Relaxed structures: MoS2

The amount of Sb in MoS2 was varied, by putting it in place of one Mo atom in cells of 24 and 12 atoms. In each cell the atoms and the lattice relaxed.

Sb substituting for Mo in MoS2 (P63/mmc), 12.5% Sb, spin-polarized, relaxed in rev-vdW-DF2 (VASP):
{"group": "P-6m2", "cell": {"a": 6.505, "c": 12.147}, "sites": [["Mo", "1f", "2/3", "1/3", 0.5], ["Mo", "3j", 0.0044, 0.5022, 0], ["Mo", "3k", 0.1667, 0.3334, 0.5], ["S", "2g", 0, 0, 0.3731], ["S", "2i", "2/3", "1/3", 0.1252], ["S", "6n", 0, 0.5, 0.3731], ["S", "6n", 0.1765, 0.353, 0.1303], ["Sb", "1a", 0, 0, 0]]}

Sb substituting for Mo in MoS2 (P63/mmc), 25% Sb, relaxed in rev-vdW-DF2 (VASP):
12
Lattice="3.2453 0 0 -1.6226 2.8105 0 0 0 24.9272" pbc="T T T"
S 1.623 0.937 1.292
Sb 0 1.874 3.116
S 1.623 0.937 4.94
S 0 1.874 7.953
Mo 1.623 0.937 9.496
S 0 1.874 11.038
S 1.623 0.937 14.037
Mo 0 1.874 15.58
S 1.623 0.937 17.122
S 0 1.874 20.121
Mo 1.623 0.937 21.663
S 0 1.874 23.206
